Relaxed structures: CoPdNi6

In CoPdNi6, one Ni atom in 24 (site 3 of 3) was replaced by Cu or Au. All runs used one cell of 32 atoms, in which the atoms and the lattice relaxed.

CoPdNi6 (Cmmm), spin-polarized, relaxed in r2SCAN:
{"group": "Cmmm", "cell": {"a": 5.027, "b": 7.053, "c": 5.052}, "sites": [["Co", "2a", 0, 0, 0], ["Ni", "2b", 0, 0.5, 0], ["Ni", "2d", 0, 0, 0.5], ["Ni", "8m", 0.25, 0.25, 0.2411], ["Pd", "2c", 0, 0.5, 0.5]]}

Cu substituting for Ni (site 3 of 3) in CoPdNi6 (Cmmm), 1 in 24, spin-polarized, relaxed in r2SCAN:
{"group": "Fmmm", "cell": {"a": 10.069, "b": 10.103, "c": 14.124}, "sites": [["Co", "8g", 0.2482, 0, 0], ["Co", "8i", 0, 0, 0.2505], ["Cu", "4b", 0, 0, 0.5], ["Ni", "4a", 0, 0, 0], ["Ni", "8c", 0, 0.25, 0.25], ["Ni", "8d", 0.25, 0, 0.25], ["Ni", "8e", 0.25, 0.25, 0], ["Ni", "32p", 0.125, 0.1208, 0.1254], ["Ni", "32p", 0.1256, 0.1209, 0.3744], ["Pd", "8f", 0.25, 0.25, 0.25], ["Pd", "8h", 0, 0.2491, 0]]}

Cu substituting for Ni (site 3 of 3) in CoPdNi6 (Cmmm), 1 in 24, spin-polarized, relaxed in PBEsol:
{"group": "Fmmm", "cell": {"a": 9.986, "b": 10.038, "c": 14.058}, "sites": [["Co", "8g", 0.2475, 0, 0], ["Co", "8i", 0, 0, 0.2504], ["Cu", "4b", 0, 0, 0.5], ["Ni", "4a", 0, 0, 0], ["Ni", "8c", 0, 0.25, 0.25], ["Ni", "8d", 0.25, 0, 0.25], ["Ni", "8e", 0.25, 0.25, 0], ["Ni", "32p", 0.125, 0.1205, 0.1253], ["Ni", "32p", 0.1256, 0.1207, 0.3745], ["Pd", "8f", 0.25, 0.25, 0.25], ["Pd", "8h", 0, 0.2495, 0]]}

Au substituting for Ni (site 3 of 3) in CoPdNi6 (Cmmm), 1 in 24, spin-polarized, relaxed in r2SCAN:
{"group": "Fmmm", "cell": {"a": 10.132, "b": 10.189, "c": 14.217}, "sites": [["Au", "4b", 0, 0, 0.5], ["Co", "8g", 0.2425, 0, 0], ["Co", "8i", 0, 0, 0.2509], ["Ni", "4a", 0, 0, 0], ["Ni", "8c", 0, 0.25, 0.25], ["Ni", "8d", 0.25, 0, 0.25], ["Ni", "8e", 0.25, 0.25, 0], ["Ni", "32p", 0.1247, 0.1203, 0.1264], ["Ni", "32p", 0.1281, 0.1246, 0.3727], ["Pd", "8f", 0.25, 0.25, 0.25], ["Pd", "8h", 0, 0.242, 0]]}

Au substituting for Ni (site 3 of 3) in CoPdNi6 (Cmmm), 1 in 24, spin-polarized, relaxed in PBEsol:
{"group": "Fmmm", "cell": {"a": 10.04, "b": 10.115, "c": 14.132}, "sites": [["Au", "4b", 0, 0, 0.5], ["Co", "8g", 0.2422, 0, 0], ["Co", "8i", 0, 0, 0.251], ["Ni", "4a", 0, 0, 0], ["Ni", "8c", 0, 0.25, 0.25], ["Ni", "8d", 0.25, 0, 0.25], ["Ni", "8e", 0.25, 0.25, 0], ["Ni", "32p", 0.1246, 0.1196, 0.1263], ["Ni", "32p", 0.1281, 0.1236, 0.3726], ["Pd", "8f", 0.25, 0.25, 0.25], ["Pd", "8h", 0, 0.2429, 0]]}
